Relaxed structures: Ga3AlPAs3

The amount of Ge in Ga3AlPAs3 was varied, by putting it in place of one Ga atom (next to 4 As) in cells of 32 and 16 atoms. In each cell the atoms and the lattice relaxed.

Ga3AlPAs3 (Cm), relaxed in PBE (VASP):
{"group": "Cm", "cell": {"a": 13.329, "b": 4.022, "c": 6.961, "beta": 100.06}, "sites": [["Al", "2a", 0.0056, 0.5, 0.5008], ["As", "2a", 0.1871, 0, 0.0622], ["As", "2a", 0.4368, 0, 0.8083], ["As", "2a", 0.4386, 0.5, 0.3169], ["Ga", "2a", 0.2475, 0, 0.7417], ["Ga", "2a", 0.2488, 0.5, 0.2573], ["Ga", "2a", 0.4981, 0.5, 0.0001], ["P", "2a", 0.1876, 0.5, 0.5627]]}

Ga3AlPAs3 (Cm), relaxed in PBEsol (GPAW):
{"group": "Cm", "cell": {"a": 13.212, "b": 3.988, "c": 6.901, "beta": 100.07}, "sites": [["Al", "2a", 0.4947, 0, 0.4993], ["As", "2a", 0.0615, 0, 0.6834], ["As", "2a", 0.0632, 0.5, 0.1915], ["As", "2a", 0.3129, 0.5, 0.9379], ["Ga", "2a", 0.0019, 0, 0.9999], ["Ga", "2a", 0.2511, 0, 0.7437], ["Ga", "2a", 0.2522, 0.5, 0.2573], ["P", "2a", 0.3124, 0, 0.4371]]}

Ge substituting for Ga (next to 4 As) in Ga3AlPAs3 (Cm), 8.33% Ge, relaxed in PBE (VASP):
32
Lattice="5.4729 -1.986 6.8661 6.7032 6.0657 0.0203 -7.9101 2.0319 6.8833" pbc="T T T"
Ga 3.023 2.046 1.795
As 5.485 6.08 2.23
Al -0.52 2.043 3.462
Al 6.179 4.038 3.465
P 1.831 2.037 3.886
P 8.528 4.067 3.882
P 1.831 6.073 3.889
Ga 2.395 0.011 5.105
Ga -4.281 2.027 5.081
Ga 2.419 4.056 5.11
As 4.863 0.06 5.547
As -1.835 2.035 5.561
As 4.87 4.069 5.563
Ga 5.462 2.064 6.897
Ga -1.231 4.035 6.9
Ge 12.155 4.071 6.885
Ga 5.457 6.081 6.89
As 1.205 0.04 7.305
As -5.452 2.056 7.313
As 7.912 2.064 7.309
As 1.218 4.07 7.309
Ga 1.799 2.055 8.649
Ga 8.482 4.085 8.649
Ga 1.801 6.074 8.667
As 4.266 2.062 9.064
As -2.416 4.064 9.075
As 4.269 6.097 9.066
Al -1.742 2.035 10.314
Al 4.955 4.081 10.315
P 0.604 2.058 10.744
Ga 1.177 4.074 11.98
As 3.642 4.062 12.426

Ge substituting for Ga (next to 4 As) in Ga3AlPAs3 (Cm), 8.33% Ge, relaxed in PBEsol (GPAW):
32
Lattice="5.4192 -1.9761 6.801 6.6339 6.0084 0.0151 -7.8365 2.016 6.8196" pbc="T T T"
Ga 2.989 2.026 1.768
As 5.429 6.02 2.197
Al -0.52 2.022 3.426
Al 6.11 3.995 3.424
P 8.442 4.025 3.843
P 1.813 2.015 3.851
P 1.81 6.017 3.851
Ga -4.242 2.012 5.042
Ga 2.375 0.008 5.066
Ga 2.394 4.019 5.067
As 4.819 0.045 5.5
As -1.82 2.013 5.508
As 4.819 4.024 5.506
Ga 5.406 2.037 6.829
Ga -1.225 3.996 6.833
Ge 12.029 4.022 6.814
Ga 5.398 6.02 6.818
As 1.19 0.037 7.237
As -5.413 2.037 7.243
As 7.832 2.038 7.237
As 1.2 4.03 7.238
Ga 1.781 2.035 8.561
Ga 8.398 4.042 8.557
Ga 1.775 6.018 8.574
As 4.22 2.036 8.975
As -2.404 4.02 8.985
As 4.217 6.036 8.971
Al -1.732 2.011 10.217
Al 4.898 4.039 10.213
P 0.598 2.038 10.647
Ga 1.166 4.038 11.874
As 3.606 4.019 12.311

Ge substituting for Ga (next to 4 As) in Ga3AlPAs3 (Cm), 16.7% Ge, relaxed in PBE (VASP):
16
Lattice="6.692 -2.0234 -0.0035 -1.2191 4.0508 6.9015 -1.2204 -4.0469 6.899" pbc="T T T"
Ga 2.998 -2.029 1.783
As 5.463 -2.017 2.248
Al -0.532 -2.036 3.453
P 1.809 -2.023 3.879
Ga 2.398 -0.005 5.104
As 4.86 -0.042 5.546
As 4.855 -3.997 5.55
Ga -1.221 0.004 6.916
Ge 5.42 2.028 6.899
As 1.226 -4.047 7.327
As 1.227 0.002 7.327
Ga 1.797 -2.017 8.674
As 4.269 -2.024 9.083
Al -1.733 -2.01 10.356
P 0.617 -2.024 10.78
Ga 1.176 0.008 11.998

Ge substituting for Ga (next to 4 As) in Ga3AlPAs3 (Cm), 16.7% Ge, relaxed in PBEsol (GPAW):
16
Lattice="6.6221 -2.0044 -0.0068 -1.2111 4.0084 6.8334 -1.2095 -4.0039 6.831" pbc="T T T"
Ga 2.97 -2.008 1.757
As 5.408 -1.997 2.216
Al -0.531 -2.015 3.419
P 1.794 -2.002 3.842
Ga 2.377 -0.003 5.062
As 4.806 -3.963 5.499
As 4.813 -0.041 5.491
Ge 5.35 2.003 6.827
Ga -1.211 0.004 6.852
As 1.195 -4.007 7.248
As 1.21 0.003 7.253
Ga 1.773 -1.999 8.579
As 4.215 -2.005 8.986
Al -1.72 -1.985 10.252
P 0.608 -2.001 10.674
Ga 1.161 0.006 11.887
